Relaxed structures: TiN3Cl3

In TiN3Cl3, one Cl atom in 12 (site 2 of 3) was replaced by S, Te or I. All runs used one cell of 28 atoms, in which the atoms and the lattice relaxed.

TiN3Cl3 (P-1), relaxed in vdW-DF3-opt1 (Quantum ESPRESSO):
{"group": "P-1", "cell": {"a": 5.755, "b": 6.513, "c": 7.38, "alpha": 87.99, "beta": 83.05, "gamma": 79.15}, "sites": [["Cl", "2i", 0.1212, 0.1432, 0.2562], ["Cl", "2i", 0.2628, 0.5868, 0.3897], ["Cl", "2i", 0.3896, 0.7355, 0.9617], ["N", "2i", 0.1107, 0.3834, 0.877], ["N", "2i", 0.2153, 0.2483, 0.7669], ["N", "2i", 0.3142, 0.1242, 0.6656], ["Ti", "2i", 0.22, 0.4323, 0.1372]]}

TiN3Cl3 (P-1), relaxed in HSE06+D3(BJ) (our DFT code):
{"group": "P-1", "cell": {"a": 5.762, "b": 6.616, "c": 7.481, "alpha": 88.47, "beta": 82.98, "gamma": 78.83}, "sites": [["Cl", "2i", 0.1235, 0.1519, 0.2522], ["Cl", "2i", 0.2631, 0.5858, 0.3822], ["Cl", "2i", 0.3908, 0.7314, 0.963], ["N", "2i", 0.1096, 0.3846, 0.8795], ["N", "2i", 0.2124, 0.2511, 0.7713], ["N", "2i", 0.3076, 0.1301, 0.6731], ["Ti", "2i", 0.2185, 0.4336, 0.1342]]}

S substituting for Cl (site 2 of 3) in TiN3Cl3 (P-1), 1 in 12, spin-polarized, relaxed in r2SCAN+D3(BJ) (our DFT code):
28
Lattice="-4.5126 6.4612 0.1488 -4.7404 0.0759 7.5211 7.0499 6.4491 0.2527" pbc="T T T"
Cl -0.634 8.14 0.425
Cl 5.149 8.135 0.58
N 0.222 3.973 0.96
Ti 1.929 2.797 1.07
N 1.538 10.4 1.248
Ti 3.221 9.208 1.337
N -0.113 4.818 1.786
N 1.222 11.254 2.07
Cl 2.355 7.393 2.206
Cl -3.346 7.502 2.297
N -0.427 5.587 2.547
N 0.911 12.031 2.824
Cl -3.133 3.731 2.94
S -1.86 10.227 3.116
Cl -0.286 2.866 4.771
N -3.08 0.96 5.048
Cl 0.91 9.222 4.978
N -1.817 7.374 5.349
Cl -4.574 5.577 5.688
N -3.409 1.722 5.81
Cl 1.183 5.595 5.889
N -2.131 8.15 6.103
N -3.75 2.549 6.65
Ti -5.41 3.756 6.57
Ti -4.131 10.181 6.849
N -2.455 9.001 6.927
Cl -7.365 4.821 7.341
Cl -1.56 4.838 7.538

S substituting for Cl (site 2 of 3) in TiN3Cl3 (P-1), 1 in 12, spin-polarized, relaxed in rVV10 (our DFT code):
28
Lattice="-4.5603 6.3757 0.1211 -4.8315 0.0146 7.4996 7.0962 6.3454 0.1442" pbc="T T T"
Cl -0.653 7.992 0.362
Cl 5.173 7.972 0.492
N 0.22 3.948 0.938
Ti 1.944 2.753 1.047
N 1.542 10.276 1.146
Ti 3.233 9.053 1.25
N -0.13 4.782 1.786
N 1.202 11.117 1.988
Cl 2.336 7.242 2.15
Cl -3.385 7.351 2.258
N -0.459 5.545 2.567
N 0.865 11.888 2.76
Cl -3.154 3.706 2.966
S -1.869 10.136 3.051
Cl -0.365 2.721 4.655
Cl 0.818 9.004 4.809
N -3.152 0.839 4.962
N -1.868 7.151 5.19
Cl -4.662 5.489 5.593
N -3.492 1.607 5.735
Cl 1.153 5.474 5.737
N -2.201 7.927 5.957
Ti -5.513 3.668 6.507
N -3.844 2.435 6.587
Ti -4.23 9.976 6.706
N -2.542 8.773 6.796
Cl -7.482 4.736 7.292
Cl -1.624 4.741 7.422

S substituting for Cl (site 2 of 3) in TiN3Cl3 (P-1), 1 in 12, spin-polarized, relaxed in r2SCAN+rVV10 (our DFT code):
28
Lattice="-4.5142 6.4212 0.1516 -4.7329 0.0862 7.4785 7.0324 6.3952 0.2567" pbc="T T T"
Cl -0.643 8.072 0.43
Cl 5.131 8.063 0.585
N 0.215 3.946 0.964
Ti 1.921 2.77 1.071
Ti 3.205 9.142 1.341
N 1.521 10.33 1.253
N -0.122 4.789 1.792
N 1.198 11.178 2.079
Cl 2.338 7.326 2.211
Cl -3.359 7.43 2.293
N -0.438 5.555 2.554
N 0.881 11.95 2.837
Cl -3.133 3.719 2.942
S -1.872 10.161 3.122
Cl -0.289 2.843 4.73
Cl 0.899 9.155 4.941
N -3.067 0.955 5.001
N -1.812 7.324 5.307
Cl -4.568 5.565 5.651
N -3.399 1.714 5.766
Cl 1.182 5.574 5.845
N -2.131 8.096 6.064
Ti -5.405 3.742 6.532
N -3.744 2.538 6.607
Ti -4.136 10.121 6.812
N -2.46 8.943 6.89
Cl -7.36 4.814 7.301
Cl -1.562 4.821 7.497

S substituting for Cl (site 2 of 3) in TiN3Cl3 (P-1), 1 in 12, spin-polarized, relaxed in HSE06+D3(BJ) (our DFT code):
28
Lattice="-4.4923 6.4508 0.1002 -4.7531 -0.0041 7.5091 7.0253 6.444 0.1563" pbc="T T T"
Cl -0.62 8.14 0.338
Cl 5.141 8.142 0.468
N 0.228 3.968 0.915
Ti 1.927 2.807 1.017
N 1.542 10.393 1.126
Ti 3.211 9.213 1.211
N -0.104 4.812 1.74
N 1.233 11.252 1.942
Cl 2.37 7.402 2.082
Cl -3.295 7.515 2.214
N -0.41 5.577 2.491
N 0.935 12.032 2.683
Cl -3.121 3.732 2.903
S -1.838 10.23 2.999
Cl -0.332 2.772 4.73
Cl 0.867 9.123 4.862
N -3.116 0.873 5.023
N -1.855 7.268 5.265
Cl -4.612 5.47 5.649
N -3.434 1.633 5.776
Cl 1.129 5.491 5.813
N -2.16 8.049 6.001
Ti -5.421 3.655 6.539
N -3.77 2.465 6.611
Ti -4.141 10.078 6.739
N -2.477 8.911 6.814
Cl -7.372 4.722 7.303
Cl -1.587 4.743 7.465

Te substituting for Cl (site 2 of 3) in TiN3Cl3 (P-1), 1 in 12, spin-polarized, relaxed in r2SCAN+D3(BJ) (our DFT code):
28
Lattice="-4.5857 6.5354 -0.0692 -4.9858 -0.3047 7.8197 7.0612 6.4605 -0.3041" pbc="T T T"
Cl -0.689 8.241 -0.046
Cl 5.119 8.192 0.005
N 1.519 10.506 0.635
Ti 3.188 9.3 0.722
N 0.216 4.016 0.762
Ti 1.953 2.863 0.851
N 1.288 11.457 1.37
N -0.142 4.887 1.549
Cl 2.317 7.494 1.628
Cl -3.308 7.651 1.929
N 1.047 12.321 2.055
N -0.474 5.683 2.274
Cl -3.18 3.836 2.869
Te -1.734 10.579 2.934
Cl 0.605 8.656 4.638
Cl -0.54 2.41 4.723
N -3.324 0.57 5.185
N -2.23 6.903 5.163
Cl -4.97 5.1 5.712
Cl 0.89 5.178 5.824
N -3.673 1.324 5.946
N -2.508 7.733 5.873
N -2.788 8.646 6.645
Ti -4.477 9.821 6.577
Ti -5.718 3.303 6.723
N -4.031 2.143 6.785
Cl -1.829 4.439 7.448
Cl -7.672 4.425 7.474

Te substituting for Cl (site 2 of 3) in TiN3Cl3 (P-1), 1 in 12, spin-polarized, relaxed in rVV10 (our DFT code):
28
Lattice="-4.6351 6.4235 -0.0191 -5.0484 -0.2468 7.7298 7.1232 6.3381 -0.2744" pbc="T T T"
Cl -0.706 8.051 0.043
Cl 5.154 7.992 0.064
N 1.536 10.337 0.697
N 0.205 3.969 0.804
Ti 3.214 9.105 0.794
Ti 1.956 2.793 0.886
N 1.273 11.26 1.476
N -0.173 4.818 1.625
Cl 2.294 7.303 1.721
Cl -3.369 7.448 2.01
N 0.994 12.098 2.201
N -0.521 5.597 2.381
Cl -3.2 3.772 2.926
Te -1.756 10.46 3
Cl -0.569 2.372 4.619
Cl 0.566 8.576 4.568
N -3.333 0.606 5.054
N -2.218 6.796 5.065
Cl -5.002 5.142 5.623
Cl 0.898 5.162 5.689
N -3.707 1.347 5.837
N -2.522 7.613 5.801
Ti -4.542 9.695 6.531
Ti -5.78 3.34 6.642
N -2.831 8.507 6.604
N -4.088 2.15 6.699
Cl -1.858 4.445 7.348
Cl -7.758 4.454 7.397

Te substituting for Cl (site 2 of 3) in TiN3Cl3 (P-1), 1 in 12, spin-polarized, relaxed in r2SCAN+rVV10 (our DFT code):
28
Lattice="-4.5934 6.4907 -0.051 -4.9808 -0.2721 7.7615 7.0455 6.3965 -0.2827" pbc="T T T"
Cl 5.101 8.108 0.034
Cl -0.704 8.162 -0.018
N 1.499 10.421 0.668
N 0.207 3.986 0.774
Ti 3.169 9.222 0.751
Ti 1.943 2.831 0.857
N 1.26 11.366 1.41
N -0.153 4.851 1.566
Cl 2.297 7.41 1.651
Cl -3.328 7.567 1.942
N 1.011 12.222 2.101
N -0.487 5.643 2.296
Cl -3.185 3.818 2.881
Te -1.755 10.504 2.959
Cl 0.593 8.6 4.611
Cl -0.535 2.407 4.673
N -3.314 0.594 5.121
N -2.229 6.864 5.129
Cl -4.972 5.112 5.67
Cl 0.891 5.175 5.785
N -2.511 7.69 5.842
N -3.666 1.342 5.887
N -2.796 8.6 6.617
Ti -4.487 9.772 6.551
N -4.028 2.154 6.732
Ti -5.717 3.31 6.677
Cl -7.672 4.439 7.427
Cl -1.832 4.439 7.398

Te substituting for Cl (site 2 of 3) in TiN3Cl3 (P-1), 1 in 12, spin-polarized, relaxed in HSE06+D3(BJ) (our DFT code):
28
Lattice="-4.5488 6.5159 -0.0866 -4.9599 -0.3353 7.7528 7.041 6.4675 -0.3159" pbc="T T T"
Cl -0.653 8.237 -0.069
Cl 5.124 8.203 -0.018
N 1.535 10.497 0.606
N 0.22 4.009 0.74
Ti 3.193 9.306 0.689
Ti 1.945 2.864 0.831
N 1.303 11.445 1.343
N -0.131 4.882 1.525
Cl 2.351 7.506 1.599
Cl -3.261 7.638 1.893
N 1.069 12.302 2.021
N -0.451 5.677 2.241
Cl -3.148 3.828 2.835
Te -1.715 10.536 2.891
Cl 0.626 8.622 4.569
Cl -0.527 2.395 4.675
N -3.304 0.539 5.127
N -2.211 6.868 5.101
Cl -4.955 5.048 5.644
Cl 0.869 5.149 5.766
N -2.477 7.696 5.8
N -3.645 1.291 5.879
Ti -4.429 9.775 6.503
N -2.751 8.613 6.567
N -4.001 2.113 6.713
Ti -5.677 3.257 6.656
Cl -7.632 4.373 7.392
Cl -1.817 4.403 7.385

I substituting for Cl (site 2 of 3) in TiN3Cl3 (P-1), 1 in 12, relaxed in r2SCAN+D3(BJ) (our DFT code) (doubtful):
28
Lattice="-4.5556 6.5701 -0.0489 -4.9387 -0.2687 7.7351 7.0963 6.5496 -0.1997" pbc="T T T"
Cl -0.633 8.338 0.105
Cl 5.173 8.319 0.068
N 1.545 10.611 0.728
N 0.253 4.021 0.828
Ti 3.223 9.414 0.797
Ti 1.955 2.839 0.919
N 1.3 11.549 1.482
N -0.089 4.915 1.595
Cl 2.4 7.583 1.678
Cl -3.383 7.559 1.75
N 1.055 12.399 2.178
N -0.41 5.731 2.303
Cl -3.17 3.858 2.841
I -1.788 10.531 3.046
Cl 0.841 8.852 4.646
Cl -0.492 2.492 4.737
N -2.12 7.114 5.119
N -3.275 0.559 5.227
Cl -4.853 5.216 5.742
Cl 0.933 5.326 5.824
N -2.405 7.924 5.849
N -3.593 1.353 5.96
N -2.698 8.816 6.64
Ti -4.392 10.002 6.581
Ti -5.626 3.384 6.669
N -3.925 2.222 6.76
Cl -7.597 4.485 7.371
Cl -1.801 4.502 7.367

I substituting for Cl (site 2 of 3) in TiN3Cl3 (P-1), 1 in 12, relaxed in rVV10 (our DFT code):
28
Lattice="-4.5874 6.4642 -0.0274 -5.0077 -0.2634 7.6822 7.1612 6.4538 -0.219" pbc="T T T"
Cl -0.631 8.161 0.132
Cl 5.219 8.155 0.082
N 1.568 10.473 0.737
N 0.254 3.982 0.836
Ti 3.258 9.249 0.816
Ti 1.97 2.771 0.93
N 1.306 11.395 1.523
N -0.103 4.86 1.636
Cl 2.401 7.424 1.724
Cl -3.42 7.388 1.815
N 1.045 12.235 2.25
N -0.435 5.664 2.374
Cl -3.175 3.814 2.881
I -1.778 10.397 3.072
Cl -0.527 2.432 4.643
Cl 0.811 8.704 4.56
N -2.128 6.968 5.019
N -3.294 0.539 5.103
Cl -4.895 5.189 5.644
Cl 0.924 5.295 5.708
N -2.428 7.772 5.77
N -3.631 1.318 5.864
Ti -4.451 9.861 6.517
Ti -5.693 3.361 6.602
N -2.738 8.656 6.584
N -3.982 2.168 6.694
Cl -7.682 4.461 7.303
Cl -1.84 4.475 7.282

I substituting for Cl (site 2 of 3) in TiN3Cl3 (P-1), 1 in 12, relaxed in vdW-DF3-opt1 (Quantum ESPRESSO):
28
Lattice="-4.5471 6.4644 -0.0166 -4.938 -0.2334 7.5867 7.0499 6.4203 -0.1994" pbc="T T T"
Cl 5.144 8.148 0.085
Cl -0.637 8.172 0.14
N 0.24 3.962 0.842
Ti 3.198 9.248 0.811
N 1.514 10.435 0.753
Ti 1.943 2.785 0.918
N 1.256 11.368 1.52
N -0.108 4.855 1.622
Cl 2.375 7.409 1.683
Cl -3.382 7.394 1.777
N 0.997 12.222 2.235
N -0.433 5.676 2.347
Cl -3.156 3.82 2.857
I -1.795 10.376 3.065
Cl 0.79 8.699 4.514
Cl -0.517 2.441 4.586
N -2.125 6.962 4.975
N -3.255 0.542 5.054
Cl -4.866 5.197 5.622
Cl 0.888 5.284 5.676
N -2.421 7.78 5.716
N -3.588 1.337 5.804
Ti -5.635 3.357 6.541
N -2.724 8.674 6.515
Ti -4.424 9.848 6.465
N -3.932 2.201 6.616
Cl -7.607 4.462 7.235
Cl -1.836 4.463 7.215

I substituting for Cl (site 2 of 3) in TiN3Cl3 (P-1), 1 in 12, relaxed in r2SCAN+rVV10 (our DFT code):
28
Lattice="-4.5614 6.531 -0.0346 -4.9363 -0.2446 7.6803 7.0806 6.4932 -0.1876" pbc="T T T"
Cl 5.155 8.247 0.087
Cl -0.646 8.268 0.123
N 1.524 10.537 0.749
N 0.246 3.994 0.836
Ti 3.205 9.347 0.815
Ti 1.948 2.814 0.922
N 1.273 11.471 1.506
N -0.097 4.885 1.607
Cl 2.384 7.511 1.691
Cl -3.397 7.492 1.763
N 1.024 12.318 2.207
N -0.419 5.698 2.319
Cl -3.175 3.848 2.849
I -1.801 10.465 3.063
Cl 0.831 8.795 4.61
Cl -0.496 2.48 4.687
N -2.121 7.075 5.081
N -3.27 0.569 5.17
Cl -4.855 5.221 5.701
Cl 0.924 5.319 5.78
N -2.411 7.882 5.813
N -3.59 1.359 5.907
Ti -4.406 9.951 6.548
Ti -5.627 3.384 6.623
N -2.71 8.772 6.605
N -3.925 2.225 6.71
Cl -7.6 4.491 7.322
Cl -1.808 4.497 7.318

I substituting for Cl (site 2 of 3) in TiN3Cl3 (P-1), 1 in 12, relaxed in HSE06+D3(BJ) (our DFT code):
28
Lattice="-4.5183 6.5428 -0.0636 -4.9225 -0.3022 7.674 7.077 6.5495 -0.2239" pbc="T T T"
Cl 5.179 8.319 0.039
Cl -0.599 8.322 0.081
N 1.559 10.588 0.69
N 0.26 4.009 0.808
Ti 3.226 9.405 0.756
Ti 1.952 2.842 0.896
N 1.318 11.525 1.443
N -0.079 4.899 1.58
Cl 2.432 7.577 1.638
Cl -3.323 7.545 1.722
N 1.083 12.371 2.131
N -0.392 5.707 2.284
Cl -3.144 3.841 2.814
I -1.75 10.504 2.99
Cl 0.848 8.803 4.576
Cl -0.495 2.459 4.686
N -2.104 7.07 5.046
N -3.26 0.535 5.168
Cl -4.853 5.157 5.679
Cl 0.902 5.284 5.754
N -2.381 7.875 5.767
N -3.574 1.321 5.896
Ti -4.354 9.938 6.502
Ti -5.599 3.331 6.611
N -2.671 8.766 6.559
N -3.906 2.186 6.697
Cl -7.569 4.426 7.304
Cl -1.801 4.455 7.292
